Relaxed structures: MgZnO2

In strained MgZnO2, one Zn atom in 8 was replaced by Li or Cu. All runs used one cell of 32 atoms, in which the atoms and the lattice normal to the strained plane relaxed.

MgZnO2 (P4/mmm), under -1.5% of biaxial strain in the (001) plane, relaxed in PBEsol (VASP):
{"group": "P4/mmm", "cell": {"a": 2.959, "c": 4.296}, "sites": [["Mg", "1a", 0, 0, 0], ["O", "1b", 0, 0, 0.5], ["O", "1c", 0.5, 0.5, 0], ["Zn", "1d", 0.5, 0.5, 0.5]]}

Li substituting for Zn in MgZnO2 (P4/mmm), under -1.5% of biaxial strain in the (001) plane, 1 in 8, relaxed in PBEsol (VASP):
{"group": "I4/mmm", "cell": {"a": 8.369, "c": 8.513}, "sites": [["Li", "2a", 0, 0, 0], ["Mg", "16n", 0, 0.2477, 0.2479], ["O", "4d", 0, 0.5, 0.25], ["O", "4e", 0, 0, 0.2551], ["O", "8f", 0.25, 0.25, 0.25], ["O", "8i", 0, 0.2524, 0], ["O", "8j", 0, 0.2508, 0.5], ["Zn", "2b", 0, 0, 0.5], ["Zn", "4c", 0, 0.5, 0], ["Zn", "8h", 0.2468, 0.2468, 0]]}

Cu substituting for Zn in MgZnO2 (P4/mmm), under -1.5% of biaxial strain in the (001) plane, 1 in 8, spin-polarized, relaxed in PBEsol (VASP):
{"group": "I4/mmm", "cell": {"a": 8.369, "c": 8.637}, "sites": [["Cu", "2a", 0, 0, 0], ["Mg", "16n", 0, 0.2487, 0.2504], ["O", "4d", 0, 0.5, 0.25], ["O", "4e", 0, 0, 0.2666], ["O", "8f", 0.25, 0.25, 0.25], ["O", "8i", 0, 0.2415, 0], ["O", "8j", 0, 0.2572, 0.5], ["Zn", "2b", 0, 0, 0.5], ["Zn", "4c", 0, 0.5, 0], ["Zn", "8h", 0.25, 0.25, 0.5]]}
